Relaxed structures: LiPtF6

One point defect at a time was put into LiPtF6: Pt-on-Li antisite; Li interstitial; F interstitial. The perfect cell has 32 atoms. Its lattice was held, and the atoms relaxed.

LiPtF6 (R-3), relaxed in PBEsol (Quantum ESPRESSO):
{"group": "R-3", "cell": {"a": 5.053, "c": 13.497}, "sites": [["F", "18f", 0.0122, 0.6367, 0.748], ["Li", "3b", 0, 0, 0.5], ["Pt", "3a", 0, 0, 0]]}

LiPtF6 (R-3), relaxed in PBE (SIESTA):
{"group": "R-3", "cell": {"a": 5.074, "c": 13.743}, "sites": [["F", "18f", 0.0152, 0.6982, 0.0808], ["Li", "3b", 0, 0, 0.5], ["Pt", "3a", 0, 0, 0]]}

A neutral Pt-on-Li antisite in LiPtF6 (R-3), 32-atom cell, relaxed in PBEsol (Quantum ESPRESSO):
{"group": "R-3", "cell": {"a": 10.105, "c": 13.497}, "sites": [["F", "18f", 0.0017, 0.8174, 0.2537], ["F", "18f", 0.0024, 0.353, 0.9113], ["F", "18f", 0.0057, 0.166, 0.412], ["F", "18f", 0.0155, 0.8537, 0.9192], ["Li", "9d", 0, 0.5, 0.5], ["Pt", "3a", 0, 0, 0], ["Pt", "3b", 0, 0, 0.5], ["Pt", "9e", 0, 0.5, 0]]}

A neutral Pt-on-Li antisite in LiPtF6 (R-3), 32-atom cell, relaxed in PBE (SIESTA):
{"group": "R-3", "cell": {"a": 10.148, "c": 13.743}, "sites": [["F", "18f", 0.0015, 0.651, 0.0871], ["F", "18f", 0.0023, 0.1672, 0.4124], ["F", "18f", 0.004, 0.8231, 0.2535], ["F", "18f", 0.0082, 0.8485, 0.9196], ["Li", "9d", 0, 0.5, 0.5], ["Pt", "3a", 0, 0, 0], ["Pt", "3b", 0, 0, 0.5], ["Pt", "9e", 0, 0.5, 0]]}

A neutral Li interstitial in LiPtF6 (R-3), 32-atom cell, relaxed in PBEsol (Quantum ESPRESSO):
{"group": "R3", "cell": {"a": 10.105, "c": 13.497}, "sites": [["F", "9b", 0.0049, 0.3199, 0.7507], ["F", "9b", 0.0087, 0.8239, 0.7513], ["F", "9b", 0.0141, 0.1703, 0.9127], ["F", "9b", 0.0161, 0.8551, 0.418], ["F", "9b", 0.0225, 0.6772, 0.9154], ["F", "9b", 0.1566, 0.4862, 0.9141], ["F", "9b", 0.1618, 0.0167, 0.5809], ["F", "9b", 0.164, 0.144, 0.0902], ["Li", "3a", 0, 0, 0.1911], ["Li", "3a", 0, 0, 0.9836], ["Li", "9b", 0.1666, 0.8282, 0.3355], ["Pt", "3a", 0, 0, 0.4999], ["Pt", "9b", 0.0019, 0.4985, 0.4996]]}

A neutral Li interstitial in LiPtF6 (R-3), 32-atom cell, relaxed in PBE (SIESTA):
{"group": "R3", "cell": {"a": 10.148, "c": 13.743}, "sites": [["F", "9b", 0.0043, 0.3249, 0.7512], ["F", "9b", 0.0066, 0.1698, 0.9119], ["F", "9b", 0.0086, 0.8495, 0.4181], ["F", "9b", 0.0117, 0.8312, 0.7509], ["F", "9b", 0.0188, 0.6815, 0.915], ["F", "9b", 0.1574, 0.4865, 0.9151], ["F", "9b", 0.1596, 0.0095, 0.5799], ["F", "9b", 0.1659, 0.1482, 0.0915], ["Li", "3a", 0, 0, 0.1909], ["Li", "3a", 0, 0, 0.9839], ["Li", "9b", 0.166, 0.8268, 0.3352], ["Pt", "3a", 0, 0, 0.4993], ["Pt", "9b", 0.0037, 0.4976, 0.4997]]}

A neutral F interstitial in LiPtF6 (R-3), 32-atom cell, relaxed in PBEsol (Quantum ESPRESSO):
33
Lattice="-5.0525 2.9171 -4.4991 5.0525 2.9171 -4.4991 0 -5.8341 -4.4991" pbc="T T T"
F -1.944 -0.039 -10.16
F 0.871 -1.615 -10.076
F 0.984 1.695 -10.064
Pt 0 -2.893 -8.969
F 4.457 -1.235 -8.042
F -1.024 1.223 -8.025
F 1.593 -3.063 -7.949
F -3.449 -2.844 -7.921
F -0.613 -1.48 -7.853
F -3.44 0.135 -7.893
F 1.638 0.294 -7.882
F 1.965 2.977 -7.877
F -0.636 3.091 -7.849
F -0.812 4.944 -7.695
Li -2.543 4.203 -6.824
Li -2.537 -4.267 -6.725
Li 0.068 -0.018 -6.676
Li 5.031 0.097 -6.696
F 0.868 -4.494 -5.732
F 3.279 -0.283 -5.73
F -1.9 -2.778 -5.594
F 0.874 -1.455 -5.621
F -1.613 -0.107 -5.6
F 0.618 1.535 -5.594
F 3.501 3.14 -5.568
F -4.421 1.578 -5.487
F -1.614 3.077 -5.463
Pt 2.445 -1.547 -4.574
Pt 0.034 -5.662 -4.506
Pt -2.508 -1.362 -4.485
F 1.766 -0.136 -3.483
F -0.957 -1.495 -3.394
F -0.868 1.676 -3.352

A neutral F interstitial in LiPtF6 (R-3), 32-atom cell, relaxed in PBE (SIESTA):
33
Lattice="-5.074 2.9295 -4.5809 5.074 2.9295 -4.5809 0 -5.859 -4.5809" pbc="T T T"
F -0.769 -0.813 -12.378
F -1.909 -0.063 -10.322
F 0.841 -1.581 -10.245
F 0.96 1.648 -10.239
Pt 0.014 -2.913 -9.128
F 4.438 -1.183 -8.242
F -1.034 1.232 -8.162
F 1.629 -3.018 -8.094
F -3.435 -2.759 -8.087
F -0.669 -1.513 -7.996
F -3.429 0.072 -8.029
F 1.684 0.242 -8.043
F 1.909 2.967 -8.013
F -0.692 3.151 -7.969
Li -2.506 4.149 -7.003
Li -2.552 -4.265 -6.869
Li 0.073 -0.03 -6.784
Li 5.037 0.116 -6.789
F 0.867 -4.487 -5.877
F 3.24 -0.278 -5.815
F -1.86 -2.76 -5.711
F 0.852 -1.541 -5.72
F -1.67 -0.056 -5.689
F 0.703 1.554 -5.689
F 3.512 3.121 -5.669
F -4.39 1.605 -5.556
F -1.622 3.007 -5.552
Pt 2.439 -1.591 -4.652
Pt 0.046 -5.642 -4.6
Pt -2.527 -1.367 -4.568
F 1.7 -0.188 -3.551
F -0.955 -1.442 -3.462
F -0.818 1.629 -3.424
